Relaxed structures from a DFT study of Ge on W's site in WSe2 (P63/mmc)

They can include metastable forms and reference structures, such as a clean host or a free molecule. Learned potentials proposed many of the starting structures, and made any amorphous part.

A periodic cell (GeSe76W37), relaxed in r2SCAN+rVV10:
114
Lattice="-11.5501 -8.5737 0 -13.2001 5.7158 0 -6.6001 0 -13.1509" pbc="T T T"
Se -9.974 -1.952 -11.566
Se -26.35 -1.933 -11.555
Se -16.496 -1.846 -11.551
Se -11.594 0.928 -11.567
Se -16.428 3.767 -11.581
Se -16.413 -7.681 -11.478
Se -24.724 -4.763 -11.517
Se -21.439 -4.762 -11.519
Se -14.857 -4.766 -11.522
Se -18.156 -4.679 -11.47
Se -23.082 -1.891 -11.528
Se -13.218 -1.907 -11.526
Se -19.805 -1.832 -11.547
Se -24.767 0.938 -11.525
Se -8.337 0.894 -11.476
Se -21.456 0.984 -11.534
Se -18.154 0.982 -11.529
Se -14.844 0.957 -11.529
Se -19.799 3.864 -11.483
Ge -18.122 -6.653 -9.859
W -14.718 -6.665 -9.863
W -26.394 -3.826 -9.863
W -23.069 -3.797 -9.864
W -13.218 -3.813 -9.863
W -19.832 -3.697 -9.863
W -16.468 -3.708 -9.863
W -24.745 -0.971 -9.863
W -11.565 -0.959 -9.864
W -8.401 -1.032 -9.864
W -21.445 -0.908 -9.864
W -18.145 -0.918 -9.864
W -14.86 -0.936 -9.864
W -23.127 1.902 -9.864
W -19.806 1.924 -9.864
W -16.486 1.92 -9.864
W -13.185 1.887 -9.864
W -10.035 1.905 -9.864
W -17.99 4.674 -9.863
Se -18.155 -4.678 -8.254
Se -8.337 0.895 -8.251
Se -16.411 -7.683 -8.246
Se -21.439 -4.763 -8.208
Se -14.856 -4.766 -8.204
Se -11.566 -4.778 -8.202
Se -9.973 -1.952 -8.162
Se -26.35 -1.933 -8.171
Se -23.081 -1.89 -8.199
Se -13.218 -1.907 -8.201
Se -19.805 -1.831 -8.18
Se -16.495 -1.846 -8.176
Se -11.593 0.928 -8.161
Se -21.456 0.985 -8.194
Se -18.154 0.983 -8.199
Se -14.843 0.957 -8.199
Se -13.173 3.811 -8.21
Se -19.799 3.864 -8.245
Se -16.427 3.767 -8.146
Se -18.149 -6.669 -4.959
Se -14.848 -6.668 -4.952
Se -19.8 -3.81 -4.955
Se -16.498 -3.81 -4.954
Se -18.15 -0.952 -4.952
Se -8.252 -0.953 -4.957
Se -4.948 -0.953 -4.955
Se -19.801 1.906 -4.953
Se -9.9 1.906 -4.955
Se -11.549 -6.668 -4.946
Se -23.1 -3.809 -4.95
Se -13.199 -3.811 -4.949
Se -9.901 -3.812 -4.947
Se -21.452 -0.952 -4.949
Se -14.848 -0.953 -4.949
Se -11.552 -0.953 -4.949
Se -16.499 1.905 -4.95
Se -13.201 1.908 -4.949
Se -14.848 4.764 -4.947
W -13.2 -7.62 -3.284
W -21.45 -4.762 -3.289
W -18.148 -4.764 -3.293
W -14.849 -4.764 -3.287
W -11.55 -4.763 -3.283
W -8.249 -4.763 -3.286
W -23.099 -1.905 -3.283
W -19.8 -1.905 -3.289
W -16.5 -1.906 -3.289
W -13.2 -1.906 -3.285
W -9.899 -1.905 -3.288
W -6.601 -1.904 -3.292
W -18.15 0.953 -3.289
W -14.849 0.953 -3.286
W -11.55 0.954 -3.287
W -8.249 0.952 -3.294
W -4.949 0.953 -3.292
W -16.499 3.811 -3.288
W -13.198 3.812 -3.284
Se -14.851 -6.668 -1.623
Se -11.549 -6.669 -1.618
Se -23.097 -3.81 -1.62
Se -19.797 -3.811 -1.629
Se -16.5 -3.811 -1.626
Se -13.2 -3.811 -1.619
Se -9.899 -3.809 -1.621
Se -6.599 -3.808 -1.625
Se -21.448 -0.953 -1.621
Se -18.149 -0.952 -1.626
Se -14.851 -0.952 -1.624
Se -11.549 -0.951 -1.624
Se -8.248 -0.951 -1.628
Se -4.951 -0.952 -1.628
Se -16.5 1.905 -1.625
Se -13.199 1.907 -1.622
Se -9.897 1.905 -1.628
Se -6.6 1.905 -1.63
Se -14.851 4.764 -1.62

A periodic cell (GeSe36W17, charge -2), relaxed in r2SCAN+rVV10:
54
Lattice="9.9001 0 0 4.95 8.5737 0 0 0 13.1509" pbc="T T T"
Se 8.172 0.859 1.488
Se 10.007 4.051 1.488
Se 11.585 6.743 1.535
Se 4.955 0.978 1.561
Se 6.653 3.857 1.579
Se 5.056 6.693 1.636
Se 8.283 6.772 1.623
Se 3.345 3.8 1.652
Se 1.552 1.072 1.942
Ge 9.44 2.234 3.057
W 6.567 1.918 3.225
W 8.317 4.842 3.227
W 11.629 4.916 3.247
W 13.21 7.542 3.244
W 5.005 4.775 3.274
W 9.976 7.677 3.278
W 3.441 1.879 3.353
W 6.685 7.607 3.368
Se 8.342 0.914 4.817
Se 10.044 3.852 4.839
Se 3.341 3.846 4.925
Se 6.694 3.834 4.901
Se 5.076 0.969 5.008
Se 5 6.661 4.952
Se 8.365 6.659 4.952
Se 11.604 6.729 4.976
Se 1.826 0.903 5.076
Se 3.302 1.902 8.156
Se 6.605 1.903 8.165
Se 9.901 1.905 8.161
Se 4.951 4.759 8.159
Se 8.253 4.757 8.164
Se 11.551 4.761 8.163
Se 6.601 7.617 8.156
Se 9.901 7.622 8.166
Se 13.203 7.622 8.164
W 1.658 0.953 9.822
W 4.952 0.959 9.83
W 8.258 0.957 9.832
W 3.307 3.808 9.83
W 6.604 3.813 9.829
W 9.906 3.813 9.832
W 4.958 6.668 9.829
W 8.252 6.67 9.827
W 11.557 6.672 9.829
Se 3.295 1.899 11.5
Se 6.601 1.905 11.496
Se 9.907 1.902 11.497
Se 4.949 4.76 11.497
Se 8.249 4.763 11.494
Se 11.556 4.763 11.491
Se 6.601 7.624 11.495
Se 9.9 7.62 11.492
Se 13.205 7.62 11.493

A periodic cell (GeSe76W37, charge -1, atomic moments summing to 0.9 μB), relaxed in r2SCAN+rVV10:
114
Lattice="-11.5501 -8.5737 0 -13.2001 5.7158 0 -6.6001 0 -13.1509" pbc="T T T"
Se -26.336 -1.913 -11.553
Se -9.969 -1.926 -11.558
Se -16.498 -1.833 -11.554
Se -11.598 0.95 -11.552
Se -16.43 3.791 -11.57
Se -16.397 -7.653 -11.478
Se -24.723 -4.751 -11.521
Se -21.443 -4.74 -11.52
Se -18.153 -4.67 -11.468
Se -14.856 -4.747 -11.517
Se -23.074 -1.877 -11.528
Se -13.221 -1.893 -11.524
Se -19.802 -1.823 -11.547
Se -8.33 0.93 -11.472
Se -24.763 0.955 -11.525
Se -21.457 0.999 -11.531
Se -18.153 0.996 -11.524
Se -14.848 0.97 -11.532
Se -19.8 3.874 -11.49
W -14.713 -6.658 -9.863
Ge -18.104 -6.631 -9.861
W -26.379 -3.806 -9.863
W -23.075 -3.784 -9.864
W -13.212 -3.799 -9.863
W -19.842 -3.688 -9.863
W -16.462 -3.685 -9.863
W -24.728 -0.955 -9.863
W -8.38 -1.006 -9.864
W -21.438 -0.894 -9.863
W -18.143 -0.909 -9.863
W -14.867 -0.919 -9.863
W -11.572 -0.945 -9.863
W -23.126 1.922 -9.863
W -19.806 1.944 -9.864
W -16.481 1.931 -9.864
W -13.205 1.904 -9.863
W -10.016 1.925 -9.864
W -18.011 4.694 -9.863
Se -18.153 -4.67 -8.257
Se -8.329 0.931 -8.255
Se -16.395 -7.654 -8.247
Se -11.562 -4.761 -8.201
Se -21.444 -4.74 -8.207
Se -14.855 -4.747 -8.209
Se -26.335 -1.914 -8.173
Se -23.073 -1.878 -8.198
Se -13.221 -1.893 -8.202
Se -9.968 -1.926 -8.169
Se -19.802 -1.822 -8.18
Se -16.498 -1.832 -8.172
Se -21.456 0.999 -8.196
Se -18.153 0.996 -8.203
Se -14.848 0.97 -8.195
Se -11.597 0.95 -8.175
Se -16.429 3.791 -8.157
Se -13.173 3.823 -8.206
Se -19.8 3.874 -8.237
Se -18.149 -6.669 -4.959
Se -14.848 -6.668 -4.953
Se -23.1 -3.808 -4.951
Se -19.799 -3.81 -4.957
Se -16.498 -3.811 -4.956
Se -18.15 -0.952 -4.952
Se -14.848 -0.953 -4.951
Se -8.251 -0.953 -4.956
Se -4.949 -0.952 -4.954
Se -19.801 1.905 -4.951
Se -16.5 1.905 -4.95
Se -13.2 1.907 -4.951
Se -9.9 1.905 -4.957
Se -11.549 -6.667 -4.947
Se -13.199 -3.812 -4.95
Se -9.901 -3.812 -4.947
Se -21.451 -0.951 -4.949
Se -11.551 -0.954 -4.95
Se -14.848 4.765 -4.949
W -13.2 -7.62 -3.284
W -21.449 -4.762 -3.29
W -18.148 -4.763 -3.293
W -14.849 -4.763 -3.287
W -11.55 -4.763 -3.282
W -8.25 -4.763 -3.284
W -23.099 -1.904 -3.284
W -19.8 -1.905 -3.288
W -16.499 -1.906 -3.289
W -13.2 -1.907 -3.285
W -9.899 -1.905 -3.287
W -6.6 -1.904 -3.29
W -18.15 0.953 -3.288
W -14.849 0.953 -3.287
W -11.55 0.954 -3.289
W -8.249 0.953 -3.293
W -4.949 0.954 -3.291
W -16.499 3.812 -3.287
W -13.199 3.812 -3.286
Se -14.851 -6.668 -1.621
Se -11.549 -6.669 -1.617
Se -23.098 -3.81 -1.621
Se -19.798 -3.811 -1.628
Se -16.501 -3.811 -1.625
Se -13.2 -3.811 -1.618
Se -9.9 -3.81 -1.618
Se -6.599 -3.809 -1.622
Se -21.448 -0.954 -1.619
Se -18.149 -0.953 -1.624
Se -14.851 -0.953 -1.624
Se -11.55 -0.951 -1.623
Se -8.249 -0.951 -1.626
Se -4.951 -0.951 -1.626
Se -16.5 1.905 -1.624
Se -13.199 1.906 -1.623
Se -9.898 1.905 -1.628
Se -6.6 1.906 -1.628
Se -14.85 4.764 -1.62

A periodic cell (GeSe76W37, charge -1, atomic moments summing to 0.9 μB), relaxed in r2SCAN+rVV10:
114
Lattice="-11.5501 -8.5737 0 -13.2001 5.7158 0 -6.6001 0 -13.1509" pbc="T T T"
Se -16.369 -7.765 -11.613
Se -14.831 -4.77 -11.561
Se -18.18 -4.541 -11.619
Se -16.479 -1.852 -11.551
Se -19.819 -1.813 -11.56
Se -16.431 3.743 -11.56
Se -24.713 -4.788 -11.509
Se -21.42 -4.827 -11.452
Se -26.351 -1.939 -11.55
Se -23.084 -1.926 -11.511
Se -13.193 -1.919 -11.512
Se -9.924 -1.925 -11.496
Se -24.753 0.927 -11.519
Se -14.822 0.935 -11.523
Se -11.538 0.916 -11.502
Se -21.469 0.96 -11.507
Se -18.144 0.967 -11.518
Se -19.83 3.798 -11.495
Se -8.153 0.96 -11.249
Ge -17.724 -6.398 -10.069
W -14.779 -6.679 -9.905
W -26.384 -3.838 -9.865
W -13.207 -3.836 -9.865
W -19.827 -3.657 -9.873
W -16.443 -3.738 -9.902
W -24.745 -0.983 -9.856
W -14.848 -0.955 -9.855
W -18.147 -0.941 -9.865
W -16.463 1.889 -9.859
W -18.073 4.641 -9.888
W -23.082 -3.824 -9.838
W -11.567 -0.976 -9.823
W -8.301 -1.046 -9.786
W -21.449 -0.941 -9.846
W -23.134 1.885 -9.841
W -19.803 1.901 -9.849
W -13.195 1.876 -9.843
W -9.982 1.822 -9.748
Se -16.544 -7.701 -8.324
Se -18.189 -4.702 -8.293
Se -21.412 -4.767 -8.187
Se -14.866 -4.792 -8.219
Se -11.574 -4.798 -8.189
Se -26.404 -1.93 -8.197
Se -23.095 -1.914 -8.181
Se -16.497 -1.899 -8.193
Se -13.222 -1.945 -8.185
Se -19.797 -1.837 -8.161
Se -14.845 0.932 -8.181
Se -21.461 0.954 -8.183
Se -18.136 0.955 -8.198
Se -19.775 3.788 -8.191
Se -16.452 3.77 -8.18
Se -13.186 3.797 -8.189
Se -9.951 -1.965 -8.14
Se -11.628 0.903 -8.122
Se -8.379 0.859 -8.085
Se -18.149 -6.67 -4.953
Se -14.852 -6.671 -4.95
Se -19.799 -3.812 -4.951
Se -16.501 -3.813 -4.952
Se -8.249 -0.955 -4.954
Se -4.948 -0.951 -4.95
Se -19.799 1.906 -4.95
Se -9.902 1.906 -4.953
Se -11.55 -6.668 -4.945
Se -23.101 -3.811 -4.946
Se -13.2 -3.811 -4.947
Se -9.9 -3.812 -4.947
Se -21.451 -0.953 -4.948
Se -18.149 -0.952 -4.949
Se -14.85 -0.952 -4.948
Se -11.551 -0.953 -4.947
Se -16.499 1.907 -4.946
Se -13.202 1.908 -4.945
Se -14.85 4.764 -4.945
W -13.2 -7.62 -3.283
W -21.45 -4.764 -3.285
W -18.149 -4.764 -3.287
W -14.851 -4.766 -3.286
W -11.55 -4.763 -3.282
W -8.248 -4.763 -3.286
W -23.099 -1.906 -3.282
W -19.799 -1.905 -3.286
W -16.5 -1.907 -3.286
W -13.201 -1.905 -3.283
W -9.897 -1.905 -3.286
W -6.599 -1.905 -3.286
W -18.149 0.954 -3.285
W -14.85 0.954 -3.282
W -11.55 0.954 -3.285
W -8.25 0.951 -3.292
W -4.949 0.953 -3.284
W -16.499 3.813 -3.282
W -13.201 3.812 -3.28
Se -14.849 -6.669 -1.617
Se -11.55 -6.668 -1.616
Se -23.099 -3.812 -1.618
Se -19.798 -3.811 -1.623
Se -16.5 -3.813 -1.621
Se -13.203 -3.811 -1.621
Se -9.897 -3.809 -1.623
Se -6.598 -3.81 -1.622
Se -21.447 -0.952 -1.622
Se -18.149 -0.953 -1.623
Se -14.852 -0.953 -1.621
Se -11.548 -0.952 -1.622
Se -8.248 -0.951 -1.624
Se -4.951 -0.952 -1.621
Se -16.5 1.907 -1.619
Se -13.2 1.905 -1.618
Se -9.898 1.903 -1.624
Se -6.602 1.904 -1.623
Se -14.851 4.768 -1.614

A periodic cell (GeSe76W37, charge +1, atomic moments summing to 0.9 μB), relaxed in r2SCAN+rVV10:
114
Lattice="-11.5501 -8.5737 0 -13.2001 5.7158 0 -6.6001 0 -13.1509" pbc="T T T"
Se -8.461 0.841 -11.656
Se -24.809 -4.773 -11.554
Se -21.462 -4.771 -11.569
Se -10.028 -1.989 -11.621
Se -23.158 -1.922 -11.563
Se -19.847 -1.846 -11.579
Se -21.515 0.938 -11.559
Se -14.921 0.927 -11.551
Se -11.722 0.889 -11.636
Se -16.523 3.777 -11.554
Se -14.922 -4.8 -11.502
Se -13.289 -1.957 -11.55
Se -26.483 -1.925 -11.519
Se -16.557 -1.931 -11.531
Se -24.832 0.909 -11.545
Se -18.195 0.942 -11.542
Se -19.833 3.792 -11.542
Se -16.647 -7.674 -11.371
Se -18.245 -4.746 -11.397
W -8.402 -1.059 -9.969
W -10.065 1.8 -10.027
W -26.451 -3.844 -9.865
W -23.142 -3.832 -9.91
W -13.259 -3.843 -9.86
W -19.873 -3.658 -9.868
W -24.795 -0.988 -9.876
W -21.508 -0.965 -9.893
W -18.205 -0.953 -9.865
W -14.911 -0.966 -9.879
W -11.621 -0.981 -9.919
W -23.179 1.878 -9.898
W -19.859 1.88 -9.89
W -16.544 1.888 -9.873
W -13.255 1.884 -9.899
W -14.844 -6.659 -9.796
W -16.484 -3.764 -9.802
W -18.121 4.65 -9.832
Ge -17.743 -6.401 -9.512
Se -8.261 0.939 -8.463
Se -21.465 -4.841 -8.307
Se -19.898 3.801 -8.253
Se -11.593 -4.796 -8.211
Se -26.396 -1.942 -8.177
Se -23.139 -1.944 -8.224
Se -16.531 -1.856 -8.171
Se -13.245 -1.916 -8.222
Se -9.987 -1.931 -8.234
Se -19.876 -1.824 -8.169
Se -21.522 0.945 -8.23
Se -14.885 0.934 -8.218
Se -11.595 0.914 -8.243
Se -18.209 0.957 -8.208
Se -16.489 3.739 -8.16
Se -13.217 3.784 -8.227
Se -14.861 -4.761 -8.134
Se -18.238 -4.52 -8.066
Se -16.388 -7.779 -8.046
Se -18.152 -6.666 -4.973
Se -14.846 -6.666 -4.962
Se -11.552 -6.67 -4.964
Se -23.1 -3.812 -4.969
Se -19.807 -3.808 -4.963
Se -16.495 -3.809 -4.961
Se -13.198 -3.811 -4.963
Se -9.902 -3.812 -4.968
Se -21.455 -0.952 -4.965
Se -18.153 -0.954 -4.964
Se -14.85 -0.955 -4.965
Se -11.552 -0.954 -4.968
Se -8.253 -0.952 -4.974
Se -4.952 -0.958 -4.966
Se -19.804 1.903 -4.969
Se -16.501 1.902 -4.966
Se -13.201 1.905 -4.969
Se -9.9 1.905 -4.973
Se -14.85 4.763 -4.965
W -13.2 -7.623 -3.299
W -21.453 -4.764 -3.304
W -18.151 -4.761 -3.306
W -14.847 -4.762 -3.298
W -11.548 -4.764 -3.302
W -8.253 -4.763 -3.304
W -23.102 -1.907 -3.304
W -19.804 -1.903 -3.301
W -16.5 -1.904 -3.301
W -13.199 -1.905 -3.302
W -9.9 -1.906 -3.307
W -6.605 -1.907 -3.308
W -18.153 0.952 -3.305
W -14.849 0.951 -3.304
W -11.549 0.953 -3.307
W -8.251 0.953 -3.31
W -4.95 0.953 -3.309
W -16.499 3.808 -3.305
W -13.198 3.81 -3.305
Se -14.854 -6.672 -1.639
Se -11.55 -6.67 -1.636
Se -23.101 -3.81 -1.638
Se -19.803 -3.811 -1.642
Se -16.501 -3.812 -1.64
Se -13.195 -3.81 -1.636
Se -9.901 -3.811 -1.639
Se -6.603 -3.811 -1.642
Se -21.456 -0.953 -1.638
Se -18.154 -0.952 -1.64
Se -14.85 -0.953 -1.64
Se -11.548 -0.952 -1.643
Se -8.251 -0.952 -1.645
Se -4.954 -0.954 -1.648
Se -16.501 1.901 -1.644
Se -13.199 1.905 -1.643
Se -9.9 1.904 -1.644
Se -6.603 1.906 -1.648
Se -14.85 4.759 -1.64

A periodic cell (GeSe36W17, charge +1, atomic moments summing to 0.8 μB), relaxed in r2SCAN+rVV10:
54
Lattice="9.9001 0 0 4.95 8.5737 0 0 0 13.1509" pbc="T T T"
Se 1.812 0.796 1.511
Se 9.846 4.031 1.517
Se 8.316 6.709 1.529
Se 5.013 0.949 1.625
Se 3.342 3.835 1.609
Se 11.572 6.726 1.627
Se 6.623 3.772 1.678
Se 4.928 6.7 1.673
Se 8.37 1.017 1.986
Ge 10.458 2.226 3.059
W 3.368 1.915 3.261
W 4.981 4.779 3.31
W 11.592 4.814 3.261
W 8.185 4.925 3.277
W 6.706 7.48 3.272
W 9.881 7.616 3.311
W 6.499 1.885 3.414
W 13.132 7.539 3.405
Se 1.624 0.866 4.858
Se 3.294 3.809 4.941
Se 9.813 3.831 4.857
Se 4.854 0.932 5.031
Se 6.622 3.831 4.985
Se 11.485 6.605 5.024
Se 4.975 6.676 4.982
Se 8.277 6.689 5.045
Se 8.103 0.87 5.081
Se 3.297 1.907 8.189
Se 6.605 1.902 8.186
Se 9.902 1.906 8.188
Se 4.95 4.763 8.187
Se 8.255 4.762 8.191
Se 11.55 4.759 8.188
Se 6.599 7.625 8.192
Se 9.901 7.622 8.194
Se 13.201 7.626 8.187
W 4.959 0.961 9.845
W 8.255 0.957 9.847
W 3.306 3.815 9.847
W 6.607 3.814 9.844
W 4.955 6.674 9.847
W 8.254 6.673 9.847
W 11.561 6.674 9.846
W 1.654 0.962 9.852
W 9.909 3.812 9.851
Se 3.305 1.907 11.51
Se 6.604 1.905 11.511
Se 9.898 1.904 11.515
Se 4.953 4.763 11.508
Se 8.246 4.762 11.505
Se 11.556 4.765 11.509
Se 6.599 7.619 11.506
Se 9.905 7.623 11.504
Se 13.201 7.625 11.512

A periodic cell (GeSe36W17, charge +1, atomic moments summing to 0.8 μB), relaxed in r2SCAN+rVV10:
54
Lattice="9.9001 0 0 4.95 8.5737 0 0 0 13.1509" pbc="T T T"
Se 5.022 0.92 1.518
Se 9.939 4.001 1.472
Se 8.267 6.791 1.542
Se 11.645 6.782 1.536
Se 3.336 3.77 1.592
Se 6.661 3.786 1.591
Se 5.004 6.665 1.636
Se 1.693 1.025 1.76
Se 8.312 1.04 1.77
W 8.292 4.893 3.145
W 11.598 4.873 3.145
W 3.503 1.815 3.276
W 6.505 1.85 3.294
W 4.998 4.716 3.26
W 6.656 7.544 3.327
W 13.238 7.541 3.329
W 9.963 7.634 3.255
Ge 9.948 1.357 3.645
Se 9.94 3.737 4.665
Se 3.277 3.79 4.852
Se 6.714 3.813 4.869
Se 5.008 0.895 5.037
Se 5.003 6.583 4.979
Se 8.354 6.618 4.952
Se 11.566 6.615 4.954
Se 1.908 0.835 5.084
Se 8.096 0.85 5.103
Se 3.3 1.905 8.209
Se 6.595 1.905 8.209
Se 9.898 1.906 8.198
Se 4.946 4.757 8.205
Se 8.25 4.758 8.205
Se 11.545 4.758 8.202
Se 6.596 7.613 8.209
Se 9.898 7.619 8.209
Se 13.2 7.613 8.207
W 1.649 0.956 9.863
W 4.953 0.955 9.868
W 8.256 0.956 9.861
W 3.301 3.813 9.869
W 6.602 3.814 9.868
W 9.903 3.812 9.867
W 4.952 6.667 9.868
W 8.253 6.668 9.867
W 11.553 6.668 9.866
Se 3.293 1.899 11.527
Se 6.601 1.9 11.525
Se 9.897 1.902 11.526
Se 4.947 4.759 11.529
Se 8.249 4.762 11.526
Se 11.545 4.762 11.526
Se 6.595 7.623 11.525
Se 9.9 7.618 11.522
Se 13.201 7.623 11.524

A periodic cell (GeSe36W17, charge +2), relaxed in HSE06:
54
Lattice="9.9001 0 0 4.95 8.5737 0 0 0 13.1509" pbc="T T T"
Se 4.964 0.919 1.538
Se 8.292 6.694 1.517
Se 11.522 6.699 1.533
Se 6.619 3.799 1.648
Se 4.95 6.683 1.64
Se 1.726 0.885 1.663
Se 8.195 0.914 1.667
Se 3.261 3.787 1.658
Se 9.883 3.917 1.667
W 3.445 1.836 3.275
W 6.468 1.853 3.285
Ge 9.924 1.928 3.266
W 4.945 4.757 3.277
W 8.185 4.929 3.278
W 11.571 4.928 3.278
W 6.705 7.481 3.274
W 13.095 7.521 3.273
W 9.902 7.622 3.277
Se 1.722 0.886 4.881
Se 8.195 0.917 4.888
Se 3.26 3.788 4.896
Se 6.619 3.8 4.911
Se 9.885 3.911 4.883
Se 4.951 6.683 4.911
Se 4.957 0.914 5.018
Se 8.29 6.696 5.035
Se 11.525 6.699 5.019
Se 3.298 1.903 8.196
Se 6.601 1.903 8.195
Se 9.899 1.903 8.195
Se 4.949 4.76 8.196
Se 8.249 4.76 8.196
Se 11.548 4.759 8.196
Se 6.596 7.62 8.197
Se 9.899 7.62 8.205
Se 13.201 7.621 8.196
W 1.654 0.957 9.846
W 4.956 0.962 9.845
W 8.255 0.956 9.845
W 3.304 3.813 9.845
W 6.605 3.814 9.844
W 9.905 3.813 9.845
W 4.955 6.671 9.847
W 8.249 6.669 9.846
W 11.56 6.671 9.845
Se 3.297 1.904 11.495
Se 6.602 1.904 11.495
Se 9.898 1.903 11.496
Se 4.948 4.761 11.495
Se 8.248 4.758 11.494
Se 11.549 4.76 11.495
Se 6.598 7.62 11.495
Se 9.899 7.619 11.487
Se 13.199 7.62 11.496

A periodic cell (GeSe36W17, charge +1, net moment 1 μB), relaxed in HSE06:
54
Lattice="9.9001 0 0 4.95 8.5737 0 0 0 13.1509" pbc="T T T"
Se 8.295 6.687 1.53
Se 4.955 0.928 1.575
Se 6.609 3.811 1.646
Se 4.955 6.699 1.646
Se 11.522 6.69 1.561
Se 1.724 0.885 1.675
Se 8.197 0.917 1.68
Se 3.282 3.806 1.658
Se 9.88 3.897 1.679
W 3.415 1.873 3.284
W 6.492 1.883 3.284
Ge 9.947 1.938 3.29
W 4.952 4.781 3.284
W 8.19 4.913 3.285
W 11.568 4.897 3.284
W 6.718 7.485 3.283
W 13.105 7.531 3.283
W 9.893 7.614 3.284
Se 1.727 0.882 4.895
Se 8.196 0.916 4.889
Se 3.282 3.806 4.91
Se 6.609 3.81 4.922
Se 9.881 3.898 4.892
Se 4.955 6.699 4.92
Se 4.956 0.927 4.993
Se 8.294 6.687 5.037
Se 11.524 6.69 5.006
Se 3.298 1.904 8.209
Se 6.6 1.904 8.209
Se 9.899 1.904 8.208
Se 4.947 4.761 8.21
Se 8.249 4.76 8.21
Se 11.548 4.76 8.209
Se 6.597 7.621 8.211
Se 9.9 7.622 8.215
Se 13.199 7.622 8.209
W 1.653 0.957 9.86
W 4.954 0.961 9.86
W 8.255 0.957 9.86
W 3.302 3.813 9.86
W 6.603 3.814 9.859
W 9.904 3.813 9.859
W 4.953 6.672 9.86
W 8.252 6.671 9.86
W 11.557 6.67 9.859
Se 3.297 1.905 11.511
Se 6.6 1.904 11.511
Se 9.899 1.904 11.511
Se 4.947 4.761 11.509
Se 8.248 4.76 11.508
Se 11.548 4.761 11.51
Se 6.597 7.621 11.509
Se 9.9 7.62 11.504
Se 13.199 7.621 11.51

A periodic cell (GeSe36W17), relaxed in HSE06:
54
Lattice="9.9001 0 0 4.95 8.5737 0 0 0 13.1509" pbc="T T T"
Se 1.817 0.8 1.514
Se 9.851 4.036 1.519
Se 8.314 6.708 1.514
Se 5.013 0.947 1.634
Se 3.345 3.839 1.603
Se 11.576 6.73 1.639
Se 6.626 3.766 1.692
Se 4.92 6.711 1.691
Se 8.362 1.016 1.96
Ge 10.412 2.201 3.021
W 3.37 1.922 3.242
W 11.597 4.812 3.242
W 4.973 4.774 3.302
W 8.188 4.941 3.262
W 6.719 7.475 3.259
W 9.867 7.605 3.301
W 6.511 1.872 3.405
W 13.127 7.558 3.408
Se 1.623 0.875 4.807
Se 9.819 3.823 4.809
Se 3.293 3.808 4.915
Se 4.859 0.931 4.999
Se 6.626 3.828 4.957
Se 11.482 6.599 4.996
Se 4.977 6.678 4.958
Se 8.279 6.69 5.035
Se 8.09 0.856 5.094
Se 3.299 1.907 8.213
Se 6.601 1.908 8.208
Se 9.904 1.907 8.21
Se 4.952 4.764 8.211
Se 8.255 4.762 8.214
Se 11.551 4.761 8.212
Se 6.601 7.625 8.215
Se 9.904 7.625 8.215
Se 13.203 7.621 8.208
W 1.657 0.961 9.865
W 4.959 0.963 9.861
W 8.258 0.959 9.856
W 3.309 3.817 9.862
W 6.606 3.815 9.862
W 9.909 3.815 9.865
W 4.956 6.674 9.862
W 8.258 6.675 9.862
W 11.561 6.674 9.86
Se 3.304 1.908 11.512
Se 6.606 1.904 11.512
Se 9.899 1.904 11.514
Se 4.954 4.765 11.513
Se 8.249 4.763 11.508
Se 11.555 4.765 11.511
Se 6.6 7.621 11.509
Se 9.906 7.624 11.507
Se 13.202 7.626 11.511

A periodic cell (GeSe36W17, charge -1, net moment 1 μB), relaxed in HSE06:
54
Lattice="9.9001 0 0 4.95 8.5737 0 0 0 13.1509" pbc="T T T"
Se 1.801 0.813 1.523
Se 9.853 4.016 1.527
Se 5.016 0.948 1.624
Se 3.32 3.824 1.61
Se 8.307 6.704 1.559
Se 11.578 6.732 1.631
Se 6.608 3.777 1.684
Se 4.921 6.69 1.685
Se 8.388 1.033 1.976
Ge 10.409 2.198 3.067
W 3.372 1.899 3.249
W 11.576 4.822 3.249
W 4.951 4.761 3.296
W 8.209 4.889 3.261
W 6.686 7.518 3.26
W 9.889 7.618 3.3
W 6.517 1.882 3.388
W 13.14 7.561 3.393
Se 1.631 0.877 4.828
Se 9.823 3.827 4.83
Se 3.279 3.801 4.915
Se 6.613 3.835 4.945
Se 4.976 6.663 4.948
Se 4.886 0.936 5.001
Se 11.499 6.62 4.996
Se 8.277 6.687 4.99
Se 8.109 0.867 5.092
Se 3.3 1.907 8.209
Se 6.603 1.907 8.204
Se 9.904 1.907 8.206
Se 4.952 4.764 8.208
Se 8.254 4.763 8.211
Se 11.551 4.761 8.209
Se 6.601 7.624 8.211
Se 9.903 7.624 8.211
Se 13.203 7.622 8.203
W 1.657 0.96 9.863
W 4.96 0.963 9.859
W 8.258 0.959 9.854
W 3.308 3.817 9.86
W 6.607 3.814 9.86
W 9.908 3.815 9.863
W 4.955 6.674 9.86
W 8.258 6.675 9.861
W 11.562 6.675 9.858
Se 3.304 1.907 11.511
Se 6.607 1.904 11.512
Se 9.899 1.904 11.513
Se 4.953 4.764 11.512
Se 8.249 4.763 11.509
Se 11.555 4.766 11.511
Se 6.601 7.621 11.51
Se 9.906 7.624 11.508
Se 13.202 7.627 11.511
